CaMgPd2Zn (I-4m2)

CaMgPd2Zn was modelled from SrMgPd2Zn (I-4m2) by replacing Sr by Ca.

Method
The geometry is from r2SCAN (500 eV cutoff) under symmetry constraints. Values from PBEsol follow a separate relaxation.

Computing times, on virtual CPUs of a shared AMD EPYC server
Method | k-points | One run
r2SCAN | 9×9×9 | 60 s on 1 CPU
PBEsol | 9×9×9 | 46 s on 1 CPU
r2SCAN+SOC | 9×9×9 | 3.1 min on 1 CPU
HSE06 | 7×7×7 | 82 s on 4 CPUs
One run is the wall time to compute the 5-atom cell from scratch, at fixed geometry with those k-points, plus any analysis of its bands, orbitals and charges, which differs between methods.

The plasma energy is the unscreened one, from the bands' slopes on the Fermi surface, which was sampled on a fine grid of its own, and not on the k-mesh. It is not the plasmon's energy, which is shifted by transitions between bands. Among metals that have been measured, Drude fits to optical data mostly come within 10% of such values for simple and noble metals. They are up to about 40% lower for transition metals and their compounds, and lower still for strongly correlated ones. The mean over directions is a root mean square. The resistivity is only the part that phonons cause in a perfect, ordered crystal, by the Boltzmann equation with harmonic phonons and no thermal expansion. In tests, half of 74 compounds measured 1.1 to 2 times r2SCAN's value, or 1.2 to 2.1 times PBEsol's, in part from their defects. A quarter measured more, carbides often several times as much, and a few about a third less than was computed. The mean over directions is the inverse of the mean conductivity, and is near a polycrystal's value.

Structure
Tetragonal, I-4m2 (No. 119), with a = 4.070 Å, c = 11.759 Å
Mg 2c (0, 1/2, 1/4)
Zn 2d (1/2, 0, 1/4)
Ca 2a (0, 0, 0)
Pd 4e (0, 0, 0.3879)

Properties
Method | Formation energy (eV/atom) | Volume per atom (Å³) | Resistivity from phonons at 300 K (mean over directions), in μΩ cm | Drude plasma energy (mean over directions), in eV
r2SCAN | −0.583 | 19.48 | 8.2 | 5.33
PBEsol | −0.534 | 19.12 | 8.2 | 5.30

It has no band gap in r2SCAN. It has none in HSE06 either.

Stability
At 0 K, r2SCAN finds no imaginary vibration in a supercell of 135 atoms.